Relaxed structures: MgLa2ZrO6

Films of MgLa2ZrO6 with (010) faces were cut to different thicknesses. Each has the bulk's composition, and bare surfaces. Indices refer to the conventional cell of the ordered crystal (P21/c). The in-plane lattice was held at the bulk's, and all atoms relaxed.

MgLa2ZrO6 (P21/c), relaxed in HSE06:
{"group": "P2_1/c", "cell": {"a": 5.653, "b": 5.782, "c": 9.834, "beta": 124.77}, "sites": [["La", "4e", 0.2365, 0.5454, 0.2488], ["Mg", "2a", 0, 0, 0], ["O", "4e", 0.1544, 0.7027, 0.9487], ["O", "4e", 0.2425, 0.2069, 0.9456], ["O", "4e", 0.3511, 0.5336, 0.7517], ["Zr", "2d", 0.5, 0, 0.5]]}

MgLa2ZrO6 (P21/c), relaxed in r2SCAN+D3(BJ):
{"group": "P2_1/c", "cell": {"a": 5.656, "b": 5.76, "c": 9.823, "beta": 124.89}, "sites": [["La", "4e", 0.2382, 0.5428, 0.2489], ["Mg", "2a", 0, 0, 0], ["O", "4e", 0.1551, 0.7041, 0.9502], ["O", "4e", 0.2433, 0.2059, 0.9478], ["O", "4e", 0.3465, 0.5302, 0.7502], ["Zr", "2d", 0.5, 0, 0.5]]}

The (010) surface of MgLa2ZrO6 (P21/c), 5.8 Å film, relaxed in HSE06:
20
Lattice="5.6553 0.0003 0 -0.0436 8.0797 0 0 0 18.2551" pbc="T T F"
O 1.653 3.953 6.637
O 1.829 0.165 6.885
La 2.566 6.131 7.224
O 5.133 1.996 7.583
La 2.808 2.032 7.729
Zr 0.098 3.926 7.88
Mg 0.157 0.091 8.002
O 0.449 6.034 8.065
O 3.831 4.417 8.427
O 3.902 7.616 8.726
O 1.096 3.576 9.529
O 1.025 0.377 9.828
O 3.299 1.994 10.19
Mg 2.963 4.131 10.253
Zr 2.904 7.966 10.375
La 5.614 6.072 10.526
O 2.283 6.035 10.672
La 5.415 2.091 11.031
O 4.635 4.205 11.37
O 4.459 7.993 11.618

The (010) surface of MgLa2ZrO6 (P21/c), 5.8 Å film, relaxed in PBEsol:
20
Lattice="5.6372 0 0 -0.0439 8.0416 0 0 0 18.2551" pbc="T T F"
O 1.673 3.932 6.651
O 1.838 0.165 6.88
La 2.57 6.098 7.231
O 5.103 1.981 7.575
La 2.785 2.021 7.762
Zr 0.094 3.907 7.874
Mg 0.152 0.085 7.98
O 0.437 6.013 8.043
O 3.814 4.407 8.453
O 3.885 7.578 8.727
O 1.088 3.557 9.528
O 1.018 0.386 9.802
O 3.278 1.993 10.212
Mg 2.949 4.106 10.275
Zr 2.891 7.928 10.381
La 5.582 6.042 10.494
O 2.262 6.002 10.68
La 5.41 2.077 11.024
O 4.634 4.185 11.375
O 4.47 7.953 11.604

The (010) surface of MgLa2ZrO6 (P21/c), 5.8 Å film, relaxed in r2SCAN:
20
Lattice="5.6703 0.0006 0 -0.0434 8.0885 0 0 0 18.2551" pbc="T T F"
O 1.675 3.951 6.635
O 1.835 0.163 6.873
La 2.584 6.136 7.225
O 5.15 1.991 7.59
La 2.805 2.024 7.746
Zr 0.096 3.931 7.866
Mg 0.154 0.083 7.984
O 0.432 6.052 8.029
O 3.845 4.425 8.457
O 3.911 7.644 8.729
O 1.098 3.599 9.526
O 1.031 0.38 9.798
O 3.288 2.008 10.226
Mg 2.967 4.128 10.271
Zr 2.91 7.976 10.389
La 5.618 6.068 10.509
O 2.293 6.035 10.665
La 5.441 2.092 11.03
O 4.648 4.208 11.382
O 4.488 7.996 11.62

The (010) surface of MgLa2ZrO6 (P21/c), 5.8 Å film, relaxed in r2SCAN+D3(BJ):
20
Lattice="5.6547 0.0012 0 -0.0423 8.0579 0 0 0 18.2551" pbc="T T F"
O 1.681 3.934 6.635
O 1.831 0.162 6.861
La 2.587 6.114 7.217
O 5.132 1.982 7.577
La 2.792 2.012 7.756
Zr 0.095 3.917 7.86
Mg 0.151 0.08 7.974
O 0.426 6.033 8.012
O 3.837 4.413 8.474
O 3.897 7.619 8.732
O 1.09 3.589 9.523
O 1.031 0.383 9.781
O 3.274 2.005 10.243
Mg 2.957 4.11 10.281
Zr 2.901 7.947 10.396
La 5.598 6.041 10.499
O 2.283 6.01 10.678
La 5.435 2.086 11.039
O 4.637 4.192 11.394
O 4.487 7.963 11.62

The (010) surface of MgLa2ZrO6 (P21/c), 8.6 Å film, relaxed in HSE06:
30
Lattice="5.6553 0.0003 0 -0.0436 8.0797 0 0 0 21.1365" pbc="T T F"
O 1.971 0.154 6.803
O 1.873 3.926 6.761
O 5.142 2.025 7.413
La 2.678 6.164 7.423
Mg 0.173 0.112 7.747
La 2.845 1.962 7.832
Zr 0.134 3.918 7.754
O 0.361 6.056 7.77
O 4.022 4.46 8.755
O 3.947 7.706 8.829
O 1.09 3.618 9.441
O 1.118 0.386 9.487
La 5.518 6.099 10.195
O 3.363 2.015 10.452
Zr 2.828 0 10.568
Mg 2.806 4.04 10.568
O 2.249 6.065 10.684
La 0.094 1.981 10.942
O 4.522 4.462 11.695
O 4.494 7.694 11.65
O 1.664 0.374 12.308
O 1.589 3.62 12.381
La 2.767 6.118 13.305
O 5.251 2.024 13.366
Zr 5.477 4.162 13.382
Mg 5.439 7.968 13.389
La 2.934 1.916 13.714
O 0.47 6.055 13.723
O 3.64 7.926 14.334
O 3.738 4.154 14.376

The (010) surface of MgLa2ZrO6 (P21/c), 8.6 Å film, relaxed in PBEsol:
30
Lattice="5.6372 0 0 -0.0439 8.0416 0 0 0 21.1365" pbc="T T F"
O 1.977 0.149 6.822
O 1.883 3.912 6.784
O 5.111 2.01 7.404
La 2.671 6.129 7.465
Mg 0.158 0.107 7.738
Zr 0.125 3.899 7.754
O 0.338 6.03 7.772
La 2.826 1.955 7.861
O 4 4.432 8.782
O 3.94 7.681 8.835
O 1.083 3.593 9.444
O 1.11 0.39 9.482
La 5.502 6.07 10.197
O 3.353 2.013 10.478
Zr 2.819 0 10.568
Mg 2.797 4.021 10.568
O 2.24 6.029 10.658
La 0.091 1.971 10.94
O 4.51 4.448 11.692
O 4.484 7.652 11.654
O 1.653 0.36 12.302
O 1.593 3.609 12.355
La 2.767 6.087 13.275
O 5.255 2.011 13.364
Zr 5.468 4.143 13.382
Mg 5.435 7.935 13.399
La 2.923 1.913 13.672
O 0.482 6.031 13.732
O 3.616 7.893 14.315
O 3.71 4.13 14.353

The (010) surface of MgLa2ZrO6 (P21/c), 8.6 Å film, relaxed in r2SCAN:
30
Lattice="5.6703 0.0006 0 -0.0434 8.0885 0 0 0 21.1365" pbc="T T F"
O 1.973 0.149 6.803
O 1.882 3.936 6.752
O 5.161 2.019 7.41
La 2.687 6.169 7.442
Mg 0.164 0.106 7.74
Zr 0.129 3.924 7.742
La 2.846 1.966 7.832
O 0.336 6.069 7.763
O 4.026 4.441 8.771
O 3.967 7.738 8.826
O 1.098 3.628 9.434
O 1.121 0.386 9.476
La 5.539 6.102 10.206
O 3.357 2.025 10.487
Zr 2.835 0 10.568
Mg 2.813 4.045 10.568
O 2.27 6.064 10.65
La 0.088 1.987 10.93
O 4.529 4.461 11.702
O 4.506 7.703 11.66
O 1.66 0.351 12.31
O 1.601 3.648 12.366
La 2.781 6.123 13.305
O 5.29 2.02 13.373
Zr 5.498 4.165 13.394
Mg 5.463 7.983 13.396
La 2.94 1.92 13.694
O 0.466 6.07 13.726
O 3.654 7.94 14.333
O 3.744 4.153 14.384

The (010) surface of MgLa2ZrO6 (P21/c), 8.6 Å film, relaxed in r2SCAN+D3(BJ):
30
Lattice="5.6547 0.0012 0 -0.0423 8.0579 0 0 0 21.1365" pbc="T T F"
O 1.971 0.146 6.805
O 1.885 3.923 6.753
O 5.148 2.009 7.405
La 2.685 6.146 7.45
Mg 0.162 0.103 7.739
Zr 0.128 3.91 7.738
La 2.838 1.96 7.841
O 0.324 6.048 7.757
O 4.016 4.416 8.782
O 3.961 7.716 8.832
O 1.098 3.616 9.43
O 1.117 0.386 9.473
La 5.526 6.076 10.208
O 3.345 2.022 10.497
Zr 2.827 0.001 10.568
Mg 2.806 4.03 10.568
O 2.267 6.038 10.64
La 0.087 1.983 10.929
O 4.514 4.443 11.706
O 4.495 7.673 11.663
O 1.652 0.343 12.305
O 1.596 3.643 12.355
La 2.775 6.099 13.296
O 5.288 2.011 13.38
Zr 5.484 4.149 13.398
Mg 5.451 7.956 13.397
La 2.927 1.913 13.686
O 0.465 6.05 13.732
O 3.642 7.913 14.332
O 3.728 4.136 14.383

The (010) surface of MgLa2ZrO6 (P21/c), 11.5 Å film, relaxed in HSE06:
40
Lattice="5.6553 0.0003 0 -0.0436 8.0797 0 0 0 24.018" pbc="T T F"
O 1.832 3.929 6.746
O 1.928 0.138 6.808
O 5.11 2.018 7.398
La 2.638 6.154 7.438
Mg 0.135 0.098 7.769
La 2.809 1.961 7.785
Zr 0.098 3.916 7.751
O 0.331 6.046 7.799
O 3.98 4.453 8.744
O 3.928 7.693 8.838
O 1.05 3.6 9.431
O 1.069 0.388 9.509
La 5.477 6.078 10.242
O 3.355 2.012 10.337
Zr 2.808 0.034 10.548
Mg 2.812 4.014 10.493
O 2.232 6.067 10.647
La 0.01 1.982 10.931
O 4.479 4.458 11.726
O 4.424 7.679 11.732
O 1.673 0.418 12.292
O 1.618 3.639 12.286
La 2.816 6.022 13.087
O 5.081 2.027 13.371
Zr 5.614 4.074 13.47
Mg -0.037 8.054 13.525
O 0.506 6.052 13.681
La 2.672 2.038 13.776
O 3.875 4.428 14.509
O 3.855 7.64 14.587
O 1.122 3.653 15.18
O 1.175 0.413 15.274
O 3.181 2.006 16.219
Mg 2.94 4.138 16.249
La 5.615 6.001 16.233
Zr 2.904 7.956 16.267
La 5.487 2.114 16.58
O 2.261 6.058 16.62
O 4.734 4.178 17.21
O 4.638 7.969 17.272

The (010) surface of MgLa2ZrO6 (P21/c), 11.5 Å film, relaxed in PBEsol:
40
Lattice="5.6372 0 0 -0.0439 8.0416 0 0 0 24.018" pbc="T T F"
O 1.936 0.136 6.83
O 1.844 3.915 6.772
O 5.085 2.003 7.4
La 2.636 6.12 7.474
Mg 0.126 0.094 7.765
La 2.795 1.954 7.822
Zr 0.094 3.897 7.757
O 0.318 6.022 7.807
O 3.961 4.433 8.765
O 3.92 7.661 8.85
O 1.043 3.58 9.445
O 1.061 0.389 9.514
La 5.461 6.049 10.245
O 3.35 2.009 10.349
Mg 2.801 3.998 10.502
Zr 2.799 0.033 10.558
O 2.221 6.031 10.642
La 0.01 1.971 10.934
O 4.461 4.44 11.723
O 4.417 7.64 11.74
O 1.665 0.42 12.295
O 1.62 3.619 12.278
La 2.807 5.992 13.084
O 5.062 2.011 13.376
Zr 5.596 4.054 13.46
Mg -0.039 8.018 13.516
O 0.509 6.03 13.669
La 2.665 2.029 13.773
O 3.858 4.41 14.504
O 3.839 7.601 14.573
O 1.123 3.64 15.168
O 1.164 0.412 15.253
O 3.158 2.001 16.211
La 5.592 5.975 16.196
Mg 2.922 4.114 16.253
Zr 2.89 7.918 16.261
La 5.477 2.099 16.544
O 2.245 6.023 16.618
O 4.733 4.157 17.188
O 4.641 7.935 17.246

The (010) surface of MgLa2ZrO6 (P21/c), 11.5 Å film, relaxed in r2SCAN:
40
Lattice="5.6703 0.0006 0 -0.0434 8.0885 0 0 0 24.018" pbc="T T F"
O 1.841 3.938 6.733
O 1.932 0.136 6.807
O 5.133 2.011 7.403
La 2.651 6.159 7.447
Zr 0.095 3.923 7.739
Mg 0.13 0.092 7.762
La 2.813 1.966 7.787
O 0.315 6.06 7.792
O 3.984 4.441 8.748
O 3.946 7.72 8.837
O 1.058 3.616 9.426
O 1.074 0.384 9.501
La 5.5 6.082 10.253
O 3.351 2.023 10.359
Mg 2.818 4.021 10.496
Zr 2.817 0.033 10.551
O 2.252 6.066 10.633
La 0.005 1.986 10.917
O 4.486 4.45 11.721
O 4.441 7.696 11.742
O 1.673 0.405 12.297
O 1.628 3.651 12.276
La 2.819 6.03 13.101
O 5.109 2.022 13.385
Zr 5.631 4.078 13.467
Mg -0.039 8.065 13.522
O 0.494 6.067 13.659
La 2.686 2.037 13.765
O 3.887 4.429 14.517
O 3.871 7.66 14.592
O 1.133 3.675 15.181
O 1.171 0.397 15.27
O 3.172 2.016 16.226
La 5.626 6.01 16.231
Mg 2.943 4.136 16.256
Zr 2.909 7.967 16.279
La 5.507 2.115 16.571
O 2.276 6.055 16.615
O 4.745 4.181 17.211
O 4.655 7.983 17.285

The (010) surface of MgLa2ZrO6 (P21/c), 11.5 Å film, relaxed in r2SCAN+D3(BJ):
40
Lattice="5.6547 0.0012 0 -0.0423 8.0579 0 0 0 24.018" pbc="T T F"
O 1.842 3.926 6.738
O 1.929 0.135 6.812
O 5.12 2.001 7.407
La 2.65 6.136 7.457
Zr 0.094 3.91 7.741
Mg 0.128 0.089 7.766
La 2.804 1.96 7.802
O 0.304 6.04 7.791
O 3.973 4.419 8.76
O 3.939 7.695 8.846
O 1.057 3.606 9.428
O 1.071 0.381 9.503
La 5.488 6.057 10.259
O 3.338 2.019 10.37
Mg 2.809 4.007 10.502
Zr 2.809 0.033 10.556
O 2.249 6.039 10.634
La 0.005 1.98 10.917
O 4.471 4.43 11.721
O 4.431 7.668 11.748
O 1.665 0.4 12.297
O 1.625 3.638 12.27
La 2.811 6.01 13.101
O 5.098 2.011 13.384
Zr 5.616 4.062 13.462
Mg -0.039 8.036 13.516
O 0.489 6.047 13.648
La 2.681 2.027 13.759
O 3.877 4.41 14.515
O 3.863 7.636 14.59
O 1.133 3.666 15.172
O 1.167 0.389 15.258
O 3.153 2.012 16.227
La 5.61 5.99 16.216
Mg 2.934 4.118 16.252
Zr 2.9 7.94 16.277
La 5.498 2.108 16.561
O 2.271 6.03 16.611
O 4.736 4.165 17.206
O 4.648 7.955 17.28
